Relaxed structures: InGa3N4

One point defect at a time was put into InGa3N4: N vacancy; Ga-on-In antisite; F interstitial. The perfect cell has 32 atoms. Its lattice was held, and the atoms relaxed.

InGa3N4 (I-42m), relaxed in r2SCAN:
{"group": "I-42m", "cell": {"a": 4.629, "c": 9.201}, "sites": [["Ga", "2b", 0, 0, 0.5], ["Ga", "4d", 0, 0.5, 0.25], ["In", "2a", 0, 0, 0], ["N", "8i", 0.2322, 0.2322, 0.3675]]}

A neutral N vacancy in InGa3N4 (I-42m), 32-atom cell, relaxed in r2SCAN:
31
Lattice="4.6293 4.6293 0 -4.6293 4.6293 0 0 -4.6293 9.2006" pbc="T T T"
In -0.008 4.621 0.004
Ga 2.298 6.928 0.018
Ga 2.401 2.401 0.097
N -1.199 1.218 1.172
N -3.412 3.431 1.172
N 1.235 3.401 1.244
N -1.229 5.864 1.244
Ga -0.013 2.295 2.299
Ga -2.335 4.617 2.299
Ga 2.353 4.649 2.288
Ga 0.019 6.982 2.288
N 1.053 1.053 3.39
N -1.089 3.54 3.376
N 3.552 3.552 3.39
N 1.082 5.711 3.361
Ga -0.017 -0.017 4.623
In -2.324 2.305 4.614
In 2.301 2.301 4.579
Ga -0.004 4.625 4.574
N 3.534 1.051 5.805
N 1.051 3.534 5.805
N 1.053 -1.113 5.858
N -1.113 1.053 5.858
Ga -0.069 -2.332 6.92
Ga -2.332 -0.069 6.92
Ga 2.298 -0.014 6.916
Ga -0.014 2.298 6.916
N -1.256 -1.256 8.008
N 1.23 1.23 7.987
N -1.226 3.403 8.004
In -4.433 0.196 9.001

A neutral N vacancy in InGa3N4 (I-42m), 32-atom cell, relaxed in PBEsol:
31
Lattice="4.6253 4.6253 0 -4.6253 4.6253 0 0 -4.6253 9.1986" pbc="T T T"
In -0.007 4.618 0.003
Ga 2.298 6.923 0.018
Ga 2.391 2.391 0.088
N -1.197 1.215 1.172
N -3.41 3.428 1.172
N 1.232 3.396 1.24
N -1.229 5.857 1.24
Ga -0.012 2.293 2.299
Ga -2.332 4.613 2.299
Ga 2.35 4.642 2.286
Ga 0.017 6.975 2.286
N 1.054 1.054 3.392
N -1.089 3.537 3.376
N 3.547 3.547 3.39
N 1.082 5.707 3.358
Ga -0.017 -0.017 4.623
In -2.322 2.303 4.61
In 2.301 2.301 4.582
Ga -0.003 4.622 4.573
N 3.533 1.052 5.806
N 1.052 3.533 5.806
N 1.055 -1.113 5.856
N -1.113 1.055 5.856
Ga -0.062 -2.331 6.92
Ga -2.331 -0.062 6.92
Ga 2.297 -0.013 6.913
Ga -0.013 2.297 6.913
N -1.252 -1.252 8.008
N 1.229 1.229 7.985
N -1.224 3.401 8.001
In -4.436 0.19 9.005

A neutral Ga-on-In antisite in InGa3N4 (I-42m), 32-atom cell, relaxed in r2SCAN:
{"group": "I-4m2", "cell": {"a": 6.547, "c": 18.401}, "sites": [["Ga", "2a", 0, 0, 0], ["Ga", "4e", 0, 0, 0.2523], ["Ga", "4f", 0, 0.5, 0.0007], ["Ga", "16j", 0.2463, 0.2471, 0.1234], ["In", "2b", 0, 0, 0.5], ["In", "2c", 0, 0.5, 0.25], ["In", "2d", 0, 0.5, 0.75], ["N", "8i", 0, 0.2303, 0.1845], ["N", "8i", 0, 0.2358, 0.6814], ["N", "8i", 0, 0.2515, 0.9392], ["N", "8i", 0, 0.268, 0.4337]]}

A neutral Ga-on-In antisite in InGa3N4 (I-42m), 32-atom cell, relaxed in PBEsol:
{"group": "I-4m2", "cell": {"a": 6.541, "c": 18.397}, "sites": [["Ga", "2a", 0, 0, 0], ["Ga", "4e", 0, 0, 0.2523], ["Ga", "4f", 0, 0.5, 0.0006], ["Ga", "16j", 0.2464, 0.2471, 0.1234], ["In", "2b", 0, 0, 0.5], ["In", "2c", 0, 0.5, 0.25], ["In", "2d", 0, 0.5, 0.75], ["N", "8i", 0, 0.2305, 0.1846], ["N", "8i", 0, 0.236, 0.6815], ["N", "8i", 0, 0.2514, 0.9392], ["N", "8i", 0, 0.2678, 0.4337]]}

A neutral F interstitial in InGa3N4 (I-42m), 32-atom cell, relaxed in r2SCAN:
33
Lattice="4.6293 4.6293 0 -4.6293 4.6293 0 0 -4.6293 9.2006" pbc="T T T"
In -0.021 0.049 0.014
Ga 2.269 2.339 0.014
Ga 2.259 6.958 0.052
F 1.098 5.797 1.171
N -1.164 1.295 1.267
N 1.213 3.358 1.255
N -3.405 3.535 1.267
N -1.341 5.912 1.255
Ga 2.28 4.684 2.339
Ga -0.015 6.98 2.339
Ga 0.004 2.346 2.357
Ga -2.353 4.704 2.357
N -1.095 3.604 3.42
N 3.524 3.595 3.427
N 1.05 1.12 3.476
N 1.053 5.752 3.54
Ga -0.035 0.035 4.647
In -2.325 2.374 4.653
In 2.294 2.364 4.653
Ga -0.032 4.667 4.659
N 1.034 -1.045 5.856
N -1.115 1.104 5.856
N 3.512 1.099 5.855
N 1.029 3.582 5.855
Ga -0.038 -2.295 6.909
Ga -2.365 0.032 6.909
Ga 2.27 0.034 6.923
Ga -0.036 2.34 6.923
N 1.19 1.261 7.932
N -1.316 -1.246 7.967
N -3.422 1.278 7.976
N -1.273 3.426 8.012
In -0.096 -0.026 9.174

A neutral F interstitial in InGa3N4 (I-42m), 32-atom cell, relaxed in PBEsol:
33
Lattice="4.6253 4.6253 0 -4.6253 4.6253 0 0 -4.6253 9.1986" pbc="T T T"
In -0.02 0.05 0.014
Ga 2.267 2.337 0.014
Ga 2.26 6.956 0.048
F 1.097 5.793 1.172
N -1.164 1.292 1.266
N 1.211 3.359 1.253
N -3.404 3.532 1.266
N -1.337 5.906 1.253
Ga 2.282 4.676 2.343
Ga -0.019 6.977 2.343
Ga 0.004 2.345 2.356
Ga -2.351 4.699 2.356
N -1.096 3.6 3.419
N 3.52 3.59 3.433
N 1.05 1.12 3.475
N 1.053 5.748 3.537
Ga -0.034 0.036 4.649
In -2.323 2.372 4.651
In 2.29 2.361 4.655
Ga -0.033 4.663 4.656
N 1.036 -1.045 5.854
N -1.115 1.106 5.854
N 3.508 1.098 5.853
N 1.028 3.578 5.853
Ga -0.037 -2.294 6.905
Ga -2.364 0.033 6.905
Ga 2.268 0.034 6.922
Ga -0.036 2.338 6.922
N 1.188 1.258 7.934
N -1.315 -1.245 7.959
N -3.419 1.276 7.975
N -1.27 3.425 8.011
In -0.1 -0.03 9.168
